Relaxed structures: Hf4ZrC5

Biaxial strain was applied to Hf4ZrC5 in the (001) plane. Positive strain is tensile. The atoms and the rest of the lattice relaxed, so that the only stress is the imposed one.

Hf4ZrC5 (I4/mmm), -1.5% biaxial strain in the (001) plane, relaxed in PBE (VASP):
{"group": "I4/mmm", "cell": {"a": 3.246, "c": 23.435}, "sites": [["C", "2b", 0, 0, 0.5], ["C", "4e", 0, 0, 0.1008], ["C", "4e", 0, 0, 0.2998], ["Hf", "4e", 0, 0, 0.2003], ["Hf", "4e", 0, 0, 0.3994], ["Zr", "2a", 0, 0, 0]]}

Hf4ZrC5 (I4/mmm), -0.75% biaxial strain in the (001) plane, relaxed in PBE (VASP):
{"group": "I4/mmm", "cell": {"a": 3.271, "c": 23.36}, "sites": [["C", "2b", 0, 0, 0.5], ["C", "4e", 0, 0, 0.1008], ["C", "4e", 0, 0, 0.2998], ["Hf", "4e", 0, 0, 0.2002], ["Hf", "4e", 0, 0, 0.3994], ["Zr", "2a", 0, 0, 0]]}

Hf4ZrC5 (I4/mmm), +0.75% biaxial strain in the (001) plane, relaxed in PBE (VASP):
{"group": "I4/mmm", "cell": {"a": 3.321, "c": 23.219}, "sites": [["C", "2b", 0, 0, 0.5], ["C", "4e", 0, 0, 0.1008], ["C", "4e", 0, 0, 0.2998], ["Hf", "4e", 0, 0, 0.2002], ["Hf", "4e", 0, 0, 0.3995], ["Zr", "2a", 0, 0, 0]]}

Hf4ZrC5 (I4/mmm), +1.5% biaxial strain in the (001) plane, relaxed in PBE (VASP):
{"group": "I4/mmm", "cell": {"a": 3.345, "c": 23.152}, "sites": [["C", "2b", 0, 0, 0.5], ["C", "4e", 0, 0, 0.1008], ["C", "4e", 0, 0, 0.2998], ["Hf", "4e", 0, 0, 0.2002], ["Hf", "4e", 0, 0, 0.3995], ["Zr", "2a", 0, 0, 0]]}

Hf4ZrC5 (I4/mmm), +1.5% biaxial strain in the (001) plane, relaxed in r2SCAN (VASP):
{"group": "I4/mmm", "cell": {"a": 3.338, "c": 23.094}, "sites": [["C", "2b", 0, 0, 0.5], ["C", "4e", 0, 0, 0.101], ["C", "4e", 0, 0, 0.2998], ["Hf", "4e", 0, 0, 0.2003], ["Hf", "4e", 0, 0, 0.3993], ["Zr", "2a", 0, 0, 0]]}

Hf4ZrC5 (I4/mmm), +1.5% biaxial strain in the (001) plane, other dimensions held, relaxed in PBE (VASP):
{"group": "I4/mmm", "cell": {"a": 3.345, "c": 23.287}, "sites": [["C", "2b", 0, 0, 0.5], ["C", "4e", 0, 0, 0.1008], ["C", "4e", 0, 0, 0.2998], ["Hf", "4e", 0, 0, 0.2002], ["Hf", "4e", 0, 0, 0.3995], ["Zr", "2a", 0, 0, 0]]}
